Relaxed structures: BaSrBi6

In BaSrBi6, one Ba atom in 4 was replaced by Ca or Lu. All runs used one cell of 32 atoms, in which the atoms and the lattice relaxed.

Ca substituting for Ba in BaSrBi6 (P4/mmm), 1 in 4, relaxed in PBEsol (VASP):
{"group": "I4/mmm", "cell": {"a": 9.987, "c": 20.198}, "sites": [["Ba", "2b", 0, 0, 0.5], ["Ba", "4c", 0, 0.5, 0], ["Bi", "8f", 0.25, 0.25, 0.25], ["Bi", "8h", 0.2418, 0.2418, 0], ["Bi", "16n", 0, 0.2456, 0.1242], ["Bi", "16n", 0, 0.2483, 0.3713], ["Ca", "2a", 0, 0, 0], ["Sr", "4d", 0, 0.5, 0.25], ["Sr", "4e", 0, 0, 0.2479]]}

Lu substituting for Ba in BaSrBi6 (P4/mmm), 1 in 4, relaxed in PBEsol (VASP):
{"group": "I4/mmm", "cell": {"a": 9.95, "c": 20.286}, "sites": [["Ba", "2b", 0, 0, 0.5], ["Ba", "4c", 0, 0.5, 0], ["Bi", "8f", 0.25, 0.25, 0.25], ["Bi", "8h", 0.2373, 0.2373, 0], ["Bi", "16n", 0, 0.2434, 0.1229], ["Bi", "16n", 0, 0.2477, 0.3709], ["Lu", "2a", 0, 0, 0], ["Sr", "4d", 0, 0.5, 0.25], ["Sr", "4e", 0, 0, 0.2469]]}
